Relaxed structures: Ta2WSi6

Films of Ta2WSi6 with (001) faces were cut to different thicknesses. Each has the bulk's composition, and bare surfaces. Indices refer to the conventional cell of the ordered crystal (C222). On the hexagonal axes of the simpler crystal in which Ta and W aren't told apart, (001) is of the type {0001}. The in-plane lattice was held at the bulk's, and all atoms relaxed.

Ta2WSi6 (C222), relaxed in PBE (VASP):
{"group": "C222", "cell": {"a": 4.738, "b": 8.293, "c": 6.558}, "sites": [["Si", "4h", 0, 0.1607, 0.5], ["Si", "8l", 0.2404, 0.0786, 0.8315], ["Ta", "4k", 0.25, 0.25, 0.1656], ["W", "2c", 0, 0.5, 0.5]]}

The (001) surface of Ta2WSi6 (C222), 6.6 Å film, relaxed in PBE (VASP):
9
Lattice="4.7755 0 0 -2.3509 4.1142 0 0 0 17.3857" pbc="T T F"
Si -0.024 1.426 6.435
Si 2.449 2.688 6.435
Ta 2.388 0 6.581
Si 1.137 0.65 8.693
W -1.175 2.057 8.693
Si 1.288 3.465 8.693
Ta 1.212 2.057 10.805
Si 3.56 0.745 10.951
Si -1.135 3.369 10.951

The (001) surface of Ta2WSi6 (C222), 13.1 Å film, relaxed in PBE (VASP):
18
Lattice="4.7755 0 0 -2.3509 4.1142 0 0 0 23.944" pbc="T T F"
Si -0.056 1.428 6.423
Si 2.48 2.686 6.423
Ta 2.388 0 6.574
Si 1.133 0.663 8.659
W -1.175 2.057 8.74
Si 1.292 3.452 8.659
Si 3.645 0.647 10.859
Ta 1.212 2.057 10.883
Si -1.22 3.467 10.859
Ta 2.388 0 13.061
Si 0.016 1.303 13.085
Si 2.408 2.811 13.085
W -1.175 2.057 15.204
Si 1.146 0.639 15.285
Si 1.279 3.475 15.285
Ta 1.212 2.057 17.37
Si 3.573 0.773 17.521
Si -1.149 3.341 17.521

The (001) surface of Ta2WSi6 (C222), 19.7 Å film, relaxed in PBE (VASP):
27
Lattice="4.7755 0 0 -2.3509 4.1142 0 0 0 30.5022" pbc="T T F"
Si -0.054 1.429 6.423
Si 2.479 2.686 6.423
Ta 2.388 0 6.573
Si 1.133 0.663 8.657
W -1.175 2.057 8.745
Si 1.292 3.451 8.657
Si 3.643 0.642 10.849
Si -1.218 3.472 10.849
Ta 1.212 2.057 10.885
Ta 2.388 0 13.054
Si -0.009 1.31 13.069
Si 2.434 2.804 13.069
Si 1.158 0.661 15.251
W -1.175 2.057 15.251
Si 1.267 3.453 15.251
Si 3.652 0.673 17.433
Ta 1.212 2.057 17.448
Si -1.227 3.441 17.433
Ta 2.388 0 19.617
Si 0.022 1.302 19.653
Si 2.402 2.812 19.653
Si 1.146 0.639 21.845
W -1.175 2.057 21.758
Si 1.279 3.475 21.845
Ta 1.212 2.057 23.929
Si 3.572 0.772 24.079
Si -1.148 3.342 24.079
